Relaxed structures: H2CdO2

The amount of P in a sheet of H2CdO2 was varied, by putting it in place of one O atom in cells of 35, 20 and 10 atoms. In each cell the atoms and the in-plane lattice relaxed.

A sheet of H2CdO2, relaxed in LDA (VASP):
5
Lattice="3.4655 0 0 -1.7327 3.0012 0 0 0 17.1658" pbc="T T F"
H 1.733 1 6.525
O 1.733 1 7.498
Cd 0 0 8.583
O 0 2.001 9.668
H 0 2.001 10.641

P substituting for O in a sheet of H2CdO2, 7.14% P, spin-polarized, relaxed in LDA (VASP):
35
Lattice="8.728 3.0235 0 -6.9824 6.0469 0 0 0 17.1658" pbc="T T F"
H 1.746 1.008 5.586
H -3.496 3.991 6.6
H -0.043 4.018 6.597
H 3.529 4.047 6.6
H 6.95 4.056 6.6
H 1.778 7.024 6.597
H -1.735 7.098 6.597
P 1.746 1.008 7.017
O -3.456 3.968 7.573
O 6.91 4.032 7.573
O -0.059 4.068 7.57
O 3.528 4.093 7.573
O 1.743 6.985 7.57
O -1.684 7.087 7.57
Cd 1.744 3.092 8.539
Cd -3.431 6.014 8.539
Cd 1.687 9.035 8.539
Cd 0 6.047 8.647
Cd -1.734 2.993 8.666
Cd 5.204 3.028 8.666
Cd 3.512 6.072 8.666
O 0.048 1.987 9.657
O 3.443 1.988 9.657
O -1.763 5.047 9.707
O 1.748 5.021 9.707
O -5.236 5.095 9.657
O 0.015 8.074 9.707
O 5.237 5.039 9.763
H 0.086 1.962 10.631
H 3.402 1.968 10.631
H -5.233 5.14 10.631
H 1.735 4.946 10.677
H 5.237 5.039 10.736
H -1.821 5.094 10.677
H 0.085 8.1 10.677

P substituting for O in a sheet of H2CdO2, 12.5% P, spin-polarized, relaxed in LDA (VASP):
20
Lattice="7.0171 0 0 -3.5086 6.077 0 0 0 17.1658" pbc="T T F"
H 1.754 1.013 5.649
H 5.263 1.086 6.644
H -0.063 4.015 6.644
H 3.572 4.015 6.644
P 1.754 1.013 7.079
O 5.263 1.054 7.619
O -0.035 4.031 7.619
O 3.544 4.031 7.619
Cd 1.754 3.066 8.593
Cd 0.024 6.063 8.593
Cd 3.485 6.063 8.593
Cd -1.754 3.039 8.735
O 0.034 2.006 9.733
O 3.474 2.006 9.733
O -1.754 5.104 9.733
O 1.754 5.064 9.667
H 1.754 5.064 10.641
H 0.085 1.977 10.707
H 3.424 1.977 10.707
H -1.754 5.162 10.707

P substituting for O in a sheet of H2CdO2, 25% P, spin-polarized, relaxed in LDA (VASP):
10
Lattice="-5.3764 3.1041 0 -1.6028 -2.7761 0 0 0 17.1658" pbc="T T F"
H -6.004 1.616 5.854
P -5.003 1.037 6.706
H -2.123 1.226 6.863
O -1.801 1.04 7.77
Cd -5.273 3.044 8.393
Cd -3.321 0.067 9.041
O -1.488 -0.991 9.756
O -3.626 2.093 9.906
H -1.194 -1.161 10.669
H -3.744 2.162 10.871
